Relaxed structures: WRuIr2O8

In WRuIr2O8, every Ru atom was replaced by Nb, Mo or Hf. Each began in the structure of WRuIr2O8, and the atoms and the lattice relaxed within its symmetry.

WHfIr2O8 (Pmmm), relaxed in PBE (VASP):
{"group": "Pmmm", "cell": {"a": 3.153, "b": 6.615, "c": 6.689}, "sites": [["Hf", "1a", 0, 0, 0], ["Ir", "1d", 0.5, 0, 0.5], ["Ir", "1f", 0.5, 0.5, 0], ["O", "2m", 0, 0.3138, 0], ["O", "2n", 0, 0.2019, 0.5], ["O", "2s", 0.5, 0, 0.1983], ["O", "2t", 0.5, 0.5, 0.3053], ["W", "1g", 0, 0.5, 0.5]]}

WHfIr2O8 (Pmmm), held on the lattice of WRuIr2O8, relaxed in PBE (VASP):
{"group": "Pmmm", "cell": {"a": 3.126, "b": 6.482, "c": 6.562}, "sites": [["Hf", "1a", 0, 0, 0], ["Ir", "1d", 0.5, 0, 0.5], ["Ir", "1f", 0.5, 0.5, 0], ["O", "2m", 0, 0.3136, 0], ["O", "2n", 0, 0.2, 0.5], ["O", "2s", 0.5, 0, 0.1985], ["O", "2t", 0.5, 0.5, 0.3045], ["W", "1g", 0, 0.5, 0.5]]}
